Relaxed structures: CrB2

Superlattices of CrB2 and MnB2 were built with (0001) interfaces. Each has n planes of Cr and then n of Mn, and n was varied. Each stands free: its atoms and lattice relaxed, so the two kinds of layer share one in-plane lattice. The two pure crystals are given unstrained, in the same structure.

CrB2 (P6/mmm), spin-polarized, relaxed in BEEF-vdW (VASP) (doubtful):
{"group": "P6/mmm", "cell": {"a": 2.962, "c": 3.029}, "sites": [["B", "2d", "1/3", "2/3", 0.5], ["Cr", "1a", 0, 0, 0]]}

MnCrB4 (P6/mmm), 2 + 2 superlattice, spin-polarized, relaxed in LDA (our DFT code) (doubtful):
{"group": "P6/mmm", "cell": {"a": 2.954, "c": 11.344}, "sites": [["B", "2c", "1/3", "2/3", 0], ["B", "2d", "1/3", "2/3", 0.5], ["B", "4h", "1/3", "2/3", 0.249], ["Cr", "2e", 0, 0, 0.3768], ["Mn", "2e", 0, 0, 0.1293]]}

MnCrB4 (P6/mmm), 2 + 2 superlattice, spin-polarized, relaxed in BEEF-vdW (VASP) (doubtful):
{"group": "P6/mmm", "cell": {"a": 2.975, "c": 11.925}, "sites": [["B", "2c", "1/3", "2/3", 0], ["B", "2d", "1/3", "2/3", 0.5], ["B", "4h", "1/3", "2/3", 0.248], ["Cr", "2e", 0, 0, 0.3716], ["Mn", "2e", 0, 0, 0.1225]]}

MnCrB4 (P6/mmm), 2 + 2 superlattice, spin-polarized, relaxed in r2SCAN (our DFT code) (doubtful):
{"group": "P6/mmm", "cell": {"a": 2.984, "c": 12.218}, "sites": [["B", "2c", "1/3", "2/3", 0], ["B", "2d", "1/3", "2/3", 0.5], ["B", "4h", "1/3", "2/3", 0.2517], ["Cr", "2e", 0, 0, 0.3735], ["Mn", "2e", 0, 0, 0.1271]]}

MnB2 (P6/mmm), spin-polarized, not the ground state, relaxed in PBEsol (VASP):
{"group": "P6/mmm", "cell": {"a": 2.972, "c": 2.875}, "sites": [["B", "2d", "1/3", "2/3", 0.5], ["Mn", "1a", 0, 0, 0]]}

MnB2 (P6/mmm), spin-polarized, not the ground state, relaxed in LDA (our DFT code):
{"group": "P6/mmm", "cell": {"a": 2.947, "c": 2.839}, "sites": [["B", "2d", "1/3", "2/3", 0.5], ["Mn", "1a", 0, 0, 0]]}

MnB2 (P6/mmm), spin-polarized, not the ground state, relaxed in BEEF-vdW (VASP):
{"group": "P6/mmm", "cell": {"a": 2.983, "c": 2.942}, "sites": [["B", "2d", "1/3", "2/3", 0.5], ["Mn", "1a", 0, 0, 0]]}
